Relaxed structures: TaRe

A uniaxial stress strained TaRe along [010]. Positive strain is tensile. Indices refer to the conventional cell of the ordered crystal (Cmmm). On the cubic axes of the simpler crystal in which Ta and Re aren't told apart, [010] is of the type <110>. The atoms and the rest of the lattice relaxed, so that the only stress is the imposed one.

TaRe (Cmmm), -0.5% uniaxial strain along [010], relaxed in LDA:
{"group": "Cmmm", "cell": {"a": 3.146, "b": 4.487, "c": 4.412}, "sites": [["Re", "2c", 0, 0.5, 0.5], ["Ta", "2a", 0, 0, 0]]}

TaRe (Cmmm), +0.5% uniaxial strain along [010], relaxed in LDA:
{"group": "Cmmm", "cell": {"a": 3.139, "b": 4.532, "c": 4.396}, "sites": [["Re", "2c", 0, 0.5, 0.5], ["Ta", "2a", 0, 0, 0]]}

TaRe (Cmmm), +1% uniaxial strain along [010], relaxed in LDA:
{"group": "Cmmm", "cell": {"a": 3.135, "b": 4.554, "c": 4.389}, "sites": [["Re", "2c", 0, 0.5, 0.5], ["Ta", "2a", 0, 0, 0]]}

TaRe (Cmmm), +1% uniaxial strain along [010], other dimensions held, relaxed in LDA:
{"group": "Cmmm", "cell": {"a": 3.143, "b": 4.554, "c": 4.404}, "sites": [["Re", "2c", 0, 0.5, 0.5], ["Ta", "2a", 0, 0, 0]]}
